Relaxed structures: WGeSi

The outermost plane of Ge on both faces of a (001) film of WGeSi was replaced by Hf, Ta or Pt. The film has 15 atoms in its cell. They relaxed, at the in-plane lattice that an earlier step gave it.

A (001) film of WGeSi, about 12 Å thick ({110} on the underlying tetragonal axes), relaxed in PBEsol (GPAW):
15
Lattice="4.6094 0 0 -2.3047 4.0058 0 0 0 22.2033" pbc="T T F"
Ge 2.305 0.726 6.248
W 0 1.965 6.641
Si 2.305 3.279 6.557
Ge 0 3.351 8.747
Si 0 0.687 8.793
W 2.305 2.02 8.847
Ge 2.305 0.656 11.102
W 0 1.97 11.102
Si 2.305 3.314 11.102
Si 0 0.687 13.411
W 2.305 2.02 13.356
Ge 0 3.351 13.456
W 0 1.965 15.562
Si 2.305 3.279 15.647
Ge 2.305 0.726 15.955

A (001) film of WGeSi, about 12 Å thick ({110} on the underlying tetragonal axes), with Hf for the outermost Ge, relaxed in PBEsol (GPAW):
15
Lattice="4.6094 0 0 -2.3047 4.0058 0 0 0 22.7061" pbc="T T F"
Hf 2.305 0.58 6.058
Si 2.305 3.23 6.739
W 0 1.905 6.945
Ge 0 3.49 8.853
Si 0 0.708 9.118
W 2.305 2.065 9.106
Ge 2.305 0.68 11.353
W 0 2.022 11.353
Si 2.305 3.341 11.353
Si 0 0.708 13.589
W 2.305 2.065 13.6
Ge 0 3.49 13.853
W 0 1.905 15.761
Si 2.305 3.23 15.968
Hf 2.305 0.58 16.649

A (001) film of WGeSi, about 12 Å thick ({110} on the underlying tetragonal axes), with Ta for the outermost Ge, relaxed in PBEsol (GPAW):
15
Lattice="4.6094 0 0 -2.3047 4.0058 0 0 0 22.7061" pbc="T T F"
Ta 2.305 0.624 6.358
Si 2.305 3.261 6.594
W 0 1.937 6.95
Ge 0 3.441 8.934
W 2.305 2.038 9.042
Si 0 0.695 9.124
Ge 2.305 0.688 11.353
W 0 2.003 11.353
Si 2.305 3.316 11.353
Si 0 0.695 13.582
W 2.305 2.038 13.664
Ge 0 3.441 13.772
W 0 1.937 15.756
Si 2.305 3.261 16.113
Ta 2.305 0.624 16.348

A (001) film of WGeSi, about 12 Å thick ({110} on the underlying tetragonal axes), with Pt for the outermost Ge, relaxed in PBEsol (GPAW):
15
Lattice="4.6094 0 0 -2.3047 4.0058 0 0 0 22.7061" pbc="T T F"
Pt 2.305 0.627 6.534
Si 2.305 3.302 6.733
W 0 1.959 6.89
Ge 0 3.383 9.013
Si 0 0.68 9.055
W 2.305 2.038 9.087
Ge 2.305 0.684 11.353
W 0 1.996 11.353
Si 2.305 3.34 11.353
W 2.305 2.038 13.619
Si 0 0.68 13.651
Ge 0 3.383 13.693
W 0 1.959 15.816
Si 2.305 3.302 15.973
Pt 2.305 0.627 16.172
